Ta2TiPt2Se10 (Cm)

The starting structure is that of PtSe2 (P-3m1), with 2/5 of the Pt replaced by Ta and 1/5 of the Pt replaced by Ti in one ordered arrangement.

Method
Structure relaxed by r2SCAN+D3(BJ) in our DFT code. Also run on that structure: the hybrid HSE06+D3(BJ) (our DFT code). Relaxed separately: rVV10 (our DFT code).

Computing times, on virtual CPUs of a shared AMD EPYC server
Method | k-points | One run
r2SCAN+D3(BJ) (our DFT code) | 8×4×8 | 2.3 min on 6 CPUs
r2SCAN+D3(BJ) (VASP) | 8×4×8 | not given
rVV10 (our DFT code) | 8×4×8 | 2 min on 6 CPUs
v2-sregTM (VASP) | 8×4×8 | not given
HSE06+D3(BJ) (our DFT code) | 8×4×8 | 3.2 min on 16 CPUs
One run is the wall time to compute the 15-atom cell from scratch, at fixed geometry with those k-points, plus any analysis of its bands, orbitals and charges, which differs between methods.

HSE06+D3(BJ) tends to make a metal's bands too wide and its moments too large, so a GGA is often nearer to measurement. The density of states is a broadened average over interpolated bands, and can be 20% or more from the value at the Fermi level itself.

Structure
The crystal is monoclinic (Cm). Its primitive cell in POSCAR format:
Ta2TiPt2Se10
1.0
0 3.5839 0
2.275 0 -8.352
-10.9625 -1.792 -0.2219
Ti Se Ta Pt
1 10 2 2
Direct
0.0066 0.9853 0.0131
0.381 0.4668 0.7621
0.42 0.9168 0.84
0.9824 0.2648 0.9649
0.0142 0.702 0.0284
0.589 0.0889 0.178
0.6074 0.4998 0.2148
0.1887 0.9089 0.3775
0.2183 0.3369 0.4365
0.7794 0.6809 0.5588
0.8203 0.1328 0.6407
0.602 0.7984 0.2039
0.1893 0.6183 0.3786
0.8 0.4055 0.6001
0.4013 0.194 0.8026

Properties
Property | Method and value
Formation energy (eV/atom) | r2SCAN+D3(BJ) gives −0.776, rVV10 gives −0.619
Volume per atom (Å³) | r2SCAN+D3(BJ) gives 22.00, rVV10 gives 22.71
Density of states within 0.4 eV of E_F (states/eV per atom) | r2SCAN+D3(BJ) gives 0.31, HSE06+D3(BJ) gives 0.22, rVV10 gives 0.38

It has no band gap in r2SCAN+D3(BJ), and the states at the Fermi level are mainly Ta d and Se p. It has none in HSE06+D3(BJ) either.